Relaxed structures: AlBP2

A uniaxial stress strained AlBP2 along [11-20]. Positive strain is tensile. The atoms and the rest of the lattice relaxed, so that the only stress is the imposed one.

AlBP2 (P3m1), -2% uniaxial strain along [11-20], relaxed in r2SCAN (VASP):
{"group": "Cm", "cell": {"a": 6.103, "b": 3.438, "c": 6.0, "beta": 90.15}, "sites": [["Al", "2a", 0.166, 0.5, 0.006], ["B", "2a", 0.3324, 0, 0.5059], ["P", "2a", 0.1658, 0.5, 0.4016], ["P", "2a", 0.3358, 0, 0.8365]]}

AlBP2 (P3m1), -2% uniaxial strain along [11-20], relaxed in PBEsol (Quantum ESPRESSO):
{"group": "Cm", "cell": {"a": 6.064, "b": 3.416, "c": 6.003, "beta": 90.09}, "sites": [["Al", "2a", 0.1657, 0.5, 0.008], ["B", "2a", 0.3328, 0, 0.5049], ["P", "2a", 0.1659, 0.5, 0.4032], ["P", "2a", 0.3356, 0, 0.834]]}

AlBP2 (P3m1), -2% uniaxial strain along [11-20], relaxed in PBEsol+D3(BJ) (GPAW):
{"group": "Cm", "cell": {"a": 6.013, "b": 3.388, "c": 5.979, "beta": 90.09}, "sites": [["Al", "2a", 0.1656, 0.5, 0.0095], ["B", "2a", 0.333, 0, 0.5041], ["P", "2a", 0.1657, 0.5, 0.4036], ["P", "2a", 0.3357, 0, 0.8328]]}

AlBP2 (P3m1), -1% uniaxial strain along [11-20], relaxed in r2SCAN (VASP):
{"group": "Cm", "cell": {"a": 6.09, "b": 3.474, "c": 5.994, "beta": 90.07}, "sites": [["Al", "2a", 0.1663, 0.5, 0.0055], ["B", "2a", 0.3329, 0, 0.5059], ["P", "2a", 0.1663, 0.5, 0.4015], ["P", "2a", 0.3345, 0, 0.837]]}

AlBP2 (P3m1), -1% uniaxial strain along [11-20], relaxed in PBEsol (Quantum ESPRESSO):
{"group": "Cm", "cell": {"a": 6.051, "b": 3.451, "c": 5.996, "beta": 90.06}, "sites": [["Al", "2a", 0.1662, 0.5, 0.0074], ["B", "2a", 0.333, 0, 0.5049], ["P", "2a", 0.1662, 0.5, 0.4032], ["P", "2a", 0.3345, 0, 0.8345]]}

AlBP2 (P3m1), -1% uniaxial strain along [11-20], relaxed in PBEsol+D3(BJ) (GPAW):
{"group": "Cm", "cell": {"a": 6.001, "b": 3.423, "c": 5.971, "beta": 90.05}, "sites": [["Al", "2a", 0.1662, 0.5, 0.0088], ["B", "2a", 0.3331, 0, 0.5041], ["P", "2a", 0.1661, 0.5, 0.4036], ["P", "2a", 0.3346, 0, 0.8334]]}

AlBP2 (P3m1), +1% uniaxial strain along [11-20], relaxed in r2SCAN (VASP):
{"group": "Cm", "cell": {"a": 6.063, "b": 3.544, "c": 5.981, "beta": 90.08}, "sites": [["Al", "2a", 0.333, 0, 0.0044], ["B", "2a", 0.1662, 0.5, 0.5061], ["P", "2a", 0.1679, 0.5, 0.8381], ["P", "2a", 0.333, 0, 0.4013]]}

AlBP2 (P3m1), +1% uniaxial strain along [11-20], relaxed in PBEsol (Quantum ESPRESSO):
{"group": "Cm", "cell": {"a": 6.025, "b": 3.521, "c": 5.981, "beta": 90.06}, "sites": [["Al", "2a", 0.3329, 0, 0.0063], ["B", "2a", 0.1663, 0.5, 0.505], ["P", "2a", 0.1679, 0.5, 0.8356], ["P", "2a", 0.3329, 0, 0.4031]]}

AlBP2 (P3m1), +1% uniaxial strain along [11-20], relaxed in PBEsol+D3(BJ) (GPAW):
{"group": "Cm", "cell": {"a": 5.975, "b": 3.492, "c": 5.957, "beta": 90.05}, "sites": [["Al", "2a", 0.3329, 0, 0.0077], ["B", "2a", 0.1663, 0.5, 0.5042], ["P", "2a", 0.168, 0.5, 0.8346], ["P", "2a", 0.3328, 0, 0.4035]]}

AlBP2 (P3m1), +2% uniaxial strain along [11-20], relaxed in r2SCAN (VASP):
{"group": "Cm", "cell": {"a": 6.051, "b": 3.579, "c": 5.974, "beta": 90.16}, "sites": [["Al", "2a", 0.3326, 0, 0.0039], ["B", "2a", 0.1657, 0.5, 0.5062], ["P", "2a", 0.1691, 0.5, 0.8387], ["P", "2a", 0.3326, 0, 0.4012]]}

AlBP2 (P3m1), +2% uniaxial strain along [11-20], relaxed in PBEsol (Quantum ESPRESSO):
{"group": "Cm", "cell": {"a": 6.012, "b": 3.556, "c": 5.974, "beta": 90.11}, "sites": [["Al", "2a", 0.3324, 0, 0.0057], ["B", "2a", 0.166, 0.5, 0.5051], ["P", "2a", 0.1691, 0.5, 0.8362], ["P", "2a", 0.3325, 0, 0.403]]}

AlBP2 (P3m1), +2% uniaxial strain along [11-20], relaxed in PBEsol+D3(BJ) (GPAW):
{"group": "Cm", "cell": {"a": 5.962, "b": 3.526, "c": 5.949, "beta": 90.11}, "sites": [["Al", "2a", 0.3325, 0, 0.0071], ["B", "2a", 0.166, 0.5, 0.5043], ["P", "2a", 0.1693, 0.5, 0.8352], ["P", "2a", 0.3322, 0, 0.4035]]}

AlBP2 (P3m1), +2% uniaxial strain along [11-20], other dimensions held, relaxed in r2SCAN (VASP):
{"group": "Cm", "cell": {"a": 6.077, "b": 3.579, "c": 5.988, "beta": 90.0}, "sites": [["Al", "2a", 0.3326, 0, 0.0036], ["B", "2a", 0.1658, 0.5, 0.5065], ["P", "2a", 0.1687, 0.5, 0.8388], ["P", "2a", 0.3329, 0, 0.4012]]}

AlBP2 (P3m1), +2% uniaxial strain along [11-20], other dimensions held, relaxed in PBEsol (Quantum ESPRESSO):
{"group": "Cm", "cell": {"a": 6.038, "b": 3.556, "c": 5.989, "beta": 90.0}, "sites": [["Al", "2a", 0.3324, 0, 0.0055], ["B", "2a", 0.1661, 0.5, 0.5053], ["P", "2a", 0.1687, 0.5, 0.8363], ["P", "2a", 0.3328, 0, 0.403]]}

AlBP2 (P3m1), +2% uniaxial strain along [11-20], other dimensions held, relaxed in PBEsol+D3(BJ) (GPAW):
{"group": "Cm", "cell": {"a": 5.988, "b": 3.526, "c": 5.964, "beta": 90.0}, "sites": [["Al", "2a", 0.3324, 0, 0.0068], ["B", "2a", 0.1662, 0.5, 0.5045], ["P", "2a", 0.1687, 0.5, 0.8353], ["P", "2a", 0.3327, 0, 0.4034]]}
